Relaxed structures: Sb6S3Se2Te4

Sheets with different numbers of (001) layers were taken from layered Sb6S3Se2Te4, stacked as in the bulk. Indices refer to the conventional cell of the ordered crystal (Cm). Each sheet stands free in vacuum, and its atoms and in-plane lattice relaxed.

Sb6S3Se2Te4 (Cm), relaxed in rVV10 (our DFT code):
{"group": "Cm", "cell": {"a": 21.754, "b": 4.191, "c": 10.291, "beta": 105.07}, "sites": [["S", "2a", 0.0011, 0, 0.0113], ["S", "2a", 0.405, 0, 0.672], ["S", "2a", 0.4325, 0.5, 0.3256], ["Sb", "2a", 0.0254, 0.5, 0.8124], ["Sb", "2a", 0.1304, 0, 0.2025], ["Sb", "2a", 0.1968, 0, 0.7985], ["Sb", "2a", 0.3104, 0.5, 0.1963], ["Sb", "2a", 0.3706, 0.5, 0.815], ["Sb", "2a", 0.4673, 0, 0.1827], ["Se", "2a", 0.0915, 0.5, 0.3567], ["Se", "2a", 0.3337, 0, 0.9901], ["Te", "2a", 0.0592, 0, 0.6315], ["Te", "2a", 0.1666, 0.5, 0.008], ["Te", "2a", 0.2361, 0.5, 0.6254], ["Te", "2a", 0.2734, 0, 0.3718]]}

Sb6S3Se2Te4 (Cm), relaxed in r2SCAN+D3(BJ) (our DFT code):
{"group": "Cm", "cell": {"a": 21.245, "b": 4.096, "c": 10.35, "beta": 104.78}, "sites": [["S", "2a", 0.0018, 0, 0.0115], ["S", "2a", 0.405, 0, 0.6803], ["S", "2a", 0.4326, 0.5, 0.3178], ["Sb", "2a", 0.0258, 0.5, 0.8186], ["Sb", "2a", 0.1294, 0, 0.1957], ["Sb", "2a", 0.1981, 0, 0.8042], ["Sb", "2a", 0.3096, 0.5, 0.1919], ["Sb", "2a", 0.3701, 0.5, 0.8194], ["Sb", "2a", 0.4671, 0, 0.1784], ["Se", "2a", 0.0908, 0.5, 0.3463], ["Se", "2a", 0.3333, 0, 0.9909], ["Te", "2a", 0.0601, 0, 0.642], ["Te", "2a", 0.1668, 0.5, 0.0066], ["Te", "2a", 0.2371, 0.5, 0.633], ["Te", "2a", 0.2724, 0, 0.3633]]}

A sheet of Sb6S3Se2Te4 (Cm), 1 layer, relaxed in HSE06+D3 (VASP):
15
Lattice="4.0667 0 0 -2.0334 10.5528 0 0 0 20.4164" pbc="T T F"
Te 2.033 5.82 6.542
Se 0 9.521 6.762
S 0 2.239 7.031
Sb 2.033 8.315 8.238
Sb 0 4.547 8.253
Sb 2.033 1.159 8.412
S 0 0.013 10.132
Se 2.033 3.524 10.245
Te 0 7.02 10.154
Sb 0 2.269 11.959
Sb 0 9.529 11.989
Sb 2.033 5.829 12.197
S 2.033 1.186 13.339
Te 2.033 8.347 13.767
Te 0 4.55 13.891

A sheet of Sb6S3Se2Te4 (Cm), 1 layer, relaxed in rVV10 (our DFT code):
15
Lattice="4.1592 0 0 -2.0796 10.7952 0 0 0 20.4164" pbc="T T F"
Te 2.08 5.946 6.448
Se 0 9.732 6.666
S 0 2.286 6.953
Sb 0 4.647 8.202
Sb 2.08 8.489 8.171
Sb 2.08 1.182 8.367
S 0 0.015 10.131
Se 2.08 3.605 10.246
Te 0 7.181 10.157
Sb 0 2.327 12.017
Sb 0 9.752 12.033
Sb 2.08 5.976 12.254
S 2.08 1.217 13.427
Te 2.08 8.552 13.855
Te 0 4.659 13.983

A sheet of Sb6S3Se2Te4 (Cm), 1 layer, relaxed in r2SCAN+D3(BJ) (our DFT code):
15
Lattice="4.0845 0 0 -2.0423 10.5885 0 0 0 20.4164" pbc="T T F"
Te 2.042 5.828 6.525
Se 0 9.546 6.737
S 0 2.236 7.015
Sb 2.042 8.332 8.221
Sb 0 4.557 8.253
Sb 2.042 1.156 8.402
S 0 0.01 10.131
Se 2.042 3.534 10.243
Te 0 7.046 10.156
Sb 0 2.286 11.979
Sb 0 9.568 11.989
Sb 2.042 5.859 12.202
S 2.042 1.2 13.364
Te 2.042 8.387 13.78
Te 0 4.574 13.912

A sheet of Sb6S3Se2Te4 (Cm), 2 layers, relaxed in HSE06+D3 (VASP):
30
Lattice="4.0691 0 0 -2.0345 10.5671 0 0 0 30.3544" pbc="T T F"
Te 2.035 5.857 6.483
Se 0 9.586 6.707
S 0 2.289 6.971
Sb 0 4.595 8.173
Sb 2.035 8.403 8.187
Sb 2.035 1.212 8.361
S 0 0.036 10.038
Te 0 7.082 10.085
Se 2.035 3.558 10.205
Sb 0 2.319 11.915
Sb 0 9.582 11.944
Sb 2.035 5.9 12.089
S 2.035 1.214 13.301
Te 2.035 8.388 13.703
Te 0 4.616 13.801
Te 2.035 3.159 16.553
Se 0 6.9 16.748
S 2.035 10.179 17.04
Sb 2.035 5.658 18.225
Sb 0 1.9 18.28
Sb 0 9.083 18.414
Te 0 4.397 20.142
S 2.035 7.956 20.144
Se 2.035 0.879 20.252
Sb 2.035 10.184 21.949
Sb 0 6.901 21.987
Sb 2.035 3.194 22.207
S 0 9.108 23.333
Te 2.035 5.717 23.763
Te 0 1.928 23.891

A sheet of Sb6S3Se2Te4 (Cm), 2 layers, relaxed in rVV10 (our DFT code):
30
Lattice="4.1743 0 0 -2.0871 10.8282 0 0 0 30.3544" pbc="T T F"
Te 2.087 5.955 6.422
Se 0 9.777 6.631
S 0 2.304 6.94
Sb 2.087 8.55 8.121
Sb 0 4.664 8.163
Sb 2.087 1.198 8.356
S 0 0.008 10.084
Te 0 7.232 10.102
Se 2.087 3.601 10.231
Sb 0 2.337 11.991
Sb 0 9.79 12.026
Sb 2.087 6.053 12.158
S 2.087 1.208 13.423
Te 2.087 8.577 13.838
Te 0 4.724 13.894
Te 2.087 3.233 16.448
Se 0 7.105 16.62
S 2.087 10.472 16.921
Sb 2.087 5.817 18.141
Sb 0 1.96 18.216
Sb 0 9.339 18.339
Te 0 4.549 20.112
S 2.087 8.19 20.094
Se 2.087 0.931 20.246
Sb 0 7.115 22.005
Sb 2.087 10.475 21.992
Sb 2.087 3.315 22.224
S 0 9.37 23.397
Te 2.087 5.908 23.81
Te 0 2.021 23.946

A sheet of Sb6S3Se2Te4 (Cm), 2 layers, relaxed in r2SCAN+D3(BJ) (our DFT code):
30
Lattice="4.0896 0 0 -2.0448 10.6022 0 0 0 30.3544" pbc="T T F"
Te 2.045 5.857 6.474
Se 0 9.603 6.687
S 0 2.279 6.971
Sb 0 4.598 8.188
Sb 2.045 8.41 8.168
Sb 2.045 1.201 8.365
S 0 0.025 10.055
Te 0 7.105 10.09
Se 2.045 3.558 10.209
Sb 0 2.324 11.942
Sb 0 9.613 11.953
Sb 2.045 5.931 12.095
S 2.045 1.219 13.338
Te 2.045 8.42 13.729
Te 0 4.641 13.816
Te 2.045 3.15 16.538
Se 0 6.927 16.713
S 2.045 10.214 17.012
Sb 2.045 5.667 18.196
Sb 0 1.9 18.286
Sb 0 9.112 18.393
Te 0 4.424 20.135
S 2.045 7.991 20.134
Se 2.045 0.886 20.247
Sb 0 6.937 21.976
Sb 2.045 10.232 21.966
Sb 2.045 3.22 22.202
S 0 9.157 23.349
Te 2.045 5.758 23.763
Te 0 1.956 23.903
